Computed properties of BaSrTa2N2O4 (I-42m)

This crystal was modelled from SrSbNO2 (I4/mcm; itself made from SrTaNO2 by substitution) by replacing Sb by Bi, then replacing Bi by Ta, then replacing 50% of the Sr by Ba in an ordered pattern.

Method
Structure relaxed by PBEsol in the program VASP. Also run on that structure: the hybrid HSE06@PBE (GPAW). Relaxed separately: the machine-learned potential MACE-MPA-0.

Computing times, on virtual CPUs of a shared server
Method | k-points | One run
PBEsol (VASP) | 7×7×7 | not given
HSE06@PBE (GPAW) | 4×4×4 | 6.8 min on 6 CPUs
MACE-MPA-0 | n/a | under 1 s on 1 CPU
One run is the wall time to compute the 10-atom cell from scratch, at fixed geometry with those k-points, plus any analysis of its bands, orbitals and charges, which differs between methods.

A machine-learned potential finds that this structure, once disturbed, distorts and gains at least 24 meV per atom.

Structure
The crystal is tetragonal (I-42m). Its primitive cell in fractional coordinates:
a, b, c = 5.755, 5.755, 5.755 Å; α, β, γ = 120.54°, 120.54°, 89.07°
N 0.75 0.75 0
N 0.25 0.25 0
O 0.7819 0.2819 0.0533
O 0.2714 0.2181 0.5
O 0.2286 0.7286 0.9467
O 0.7181 0.7714 0.5
Ba 0.75 0.25 0.5
Sr 0.25 0.75 0.5
Ta 0.5 0.5 0
Ta 0 0 0

Properties
Property | Method and value
Band gap (eV) | PBEsol gives 0.39, HSE06@PBE gives 1.95
Formation energy (eV/atom) | PBEsol gives −2.438, MACE-MPA-0 gives −2.440
Volume per atom (Å³) | PBEsol gives 13.36, MACE-MPA-0 gives 13.89
Harmonic-mean electron mass (m_e) | PBEsol gives 0.360
Harmonic-mean hole mass (m_e) | PBEsol gives 0.32

In PBEsol the gap is direct; the valence edge is mainly N p; the conduction edge is mainly Ta d.

Stability
At 0 K, MACE-MPA-0 finds it unstable, with imaginary vibration at the zone centre (down to 274i cm⁻¹).